Relaxed structures: WZnAl2

In WZnAl2, every Zn atom was replaced by Cu, Ga or In. Each began in the structure of WZnAl2, and the atoms and the lattice relaxed within its symmetry.

WZnAl2 (I4/mmm), relaxed in LDA (VASP):
{"group": "I4/mmm", "cell": {"a": 3.726, "c": 8.193}, "sites": [["Al", "4d", 0, 0.5, 0.25], ["W", "2a", 0, 0, 0], ["Zn", "2b", 0, 0, 0.5]]}

WZnAl2 (I4/mmm), relaxed in OFR2 (VASP):
{"group": "I4/mmm", "cell": {"a": 3.752, "c": 8.218}, "sites": [["Al", "4d", 0, 0.5, 0.25], ["W", "2a", 0, 0, 0], ["Zn", "2b", 0, 0, 0.5]]}

WZnAl2 (I4/mmm), relaxed in r2SCAN+SOC (our DFT code):
{"group": "I4/mmm", "cell": {"a": 3.764, "c": 8.232}, "sites": [["Al", "4d", 0, 0.5, 0.25], ["W", "2a", 0, 0, 0], ["Zn", "2b", 0, 0, 0.5]]}

WZnAl2 (I4/mmm), relaxed in HSE06 (our DFT code):
{"group": "I4/mmm", "cell": {"a": 3.77, "c": 8.25}, "sites": [["Al", "4d", 0, 0.5, 0.25], ["W", "2a", 0, 0, 0], ["Zn", "2b", 0, 0, 0.5]]}

WCuAl2 (I4/mmm), relaxed in PBEsol (our DFT code):
{"group": "I4/mmm", "cell": {"a": 3.764, "c": 7.949}, "sites": [["Al", "4d", 0, 0.5, 0.25], ["Cu", "2b", 0, 0, 0.5], ["W", "2a", 0, 0, 0]]}

WCuAl2 (I4/mmm), relaxed in LDA (VASP):
{"group": "I4/mmm", "cell": {"a": 3.746, "c": 7.862}, "sites": [["Al", "4d", 0, 0.5, 0.25], ["Cu", "2b", 0, 0, 0.5], ["W", "2a", 0, 0, 0]]}

WCuAl2 (I4/mmm), relaxed in OFR2 (VASP):
{"group": "I4/mmm", "cell": {"a": 3.765, "c": 7.929}, "sites": [["Al", "4d", 0, 0.5, 0.25], ["Cu", "2b", 0, 0, 0.5], ["W", "2a", 0, 0, 0]]}

WCuAl2 (I4/mmm), relaxed in r2SCAN+SOC (our DFT code):
{"group": "I4/mmm", "cell": {"a": 3.777, "c": 7.951}, "sites": [["Al", "4d", 0, 0.5, 0.25], ["Cu", "2b", 0, 0, 0.5], ["W", "2a", 0, 0, 0]]}

WCuAl2 (I4/mmm), relaxed in HSE06 (our DFT code):
{"group": "I4/mmm", "cell": {"a": 3.777, "c": 8.008}, "sites": [["Al", "4d", 0, 0.5, 0.25], ["Cu", "2b", 0, 0, 0.5], ["W", "2a", 0, 0, 0]]}

WGaAl2 (I4/mmm), unstable to distortion according to a learned potential, relaxed in PBEsol (our DFT code):
{"group": "I4/mmm", "cell": {"a": 3.791, "c": 8.266}, "sites": [["Al", "4d", 0, 0.5, 0.25], ["Ga", "2b", 0, 0, 0.5], ["W", "2a", 0, 0, 0]]}

WGaAl2 (I4/mmm), unstable to distortion according to a learned potential, relaxed in LDA (VASP):
{"group": "I4/mmm", "cell": {"a": 3.763, "c": 8.224}, "sites": [["Al", "4d", 0, 0.5, 0.25], ["Ga", "2b", 0, 0, 0.5], ["W", "2a", 0, 0, 0]]}

WGaAl2 (I4/mmm), unstable to distortion according to a learned potential, relaxed in OFR2 (VASP):
{"group": "I4/mmm", "cell": {"a": 3.785, "c": 8.242}, "sites": [["Al", "4d", 0, 0.5, 0.25], ["Ga", "2b", 0, 0, 0.5], ["W", "2a", 0, 0, 0]]}

WGaAl2 (I4/mmm), unstable to distortion according to a learned potential, relaxed in r2SCAN+SOC (our DFT code):
{"group": "I4/mmm", "cell": {"a": 3.798, "c": 8.262}, "sites": [["Al", "4d", 0, 0.5, 0.25], ["Ga", "2b", 0, 0, 0.5], ["W", "2a", 0, 0, 0]]}

WGaAl2 (I4/mmm), unstable to distortion according to a learned potential, relaxed in HSE06 (our DFT code):
{"group": "I4/mmm", "cell": {"a": 3.8, "c": 8.27}, "sites": [["Al", "4d", 0, 0.5, 0.25], ["Ga", "2b", 0, 0, 0.5], ["W", "2a", 0, 0, 0]]}

WInAl2 (I4/mmm), unstable to distortion according to a learned potential, relaxed in PBEsol (our DFT code):
{"group": "I4/mmm", "cell": {"a": 3.983, "c": 8.333}, "sites": [["Al", "4d", 0, 0.5, 0.25], ["In", "2b", 0, 0, 0.5], ["W", "2a", 0, 0, 0]]}

WInAl2 (I4/mmm), unstable to distortion according to a learned potential, relaxed in LDA (VASP):
{"group": "I4/mmm", "cell": {"a": 3.957, "c": 8.282}, "sites": [["Al", "4d", 0, 0.5, 0.25], ["In", "2b", 0, 0, 0.5], ["W", "2a", 0, 0, 0]]}

WInAl2 (I4/mmm), unstable to distortion according to a learned potential, relaxed in OFR2 (VASP):
{"group": "I4/mmm", "cell": {"a": 3.982, "c": 8.316}, "sites": [["Al", "4d", 0, 0.5, 0.25], ["In", "2b", 0, 0, 0.5], ["W", "2a", 0, 0, 0]]}

WInAl2 (I4/mmm), unstable to distortion according to a learned potential, relaxed in r2SCAN+SOC (our DFT code):
{"group": "I4/mmm", "cell": {"a": 3.996, "c": 8.336}, "sites": [["Al", "4d", 0, 0.5, 0.25], ["In", "2b", 0, 0, 0.5], ["W", "2a", 0, 0, 0]]}

WInAl2 (I4/mmm), unstable to distortion according to a learned potential, relaxed in HSE06 (our DFT code):
{"group": "I4/mmm", "cell": {"a": 3.992, "c": 8.342}, "sites": [["Al", "4d", 0, 0.5, 0.25], ["In", "2b", 0, 0, 0.5], ["W", "2a", 0, 0, 0]]}
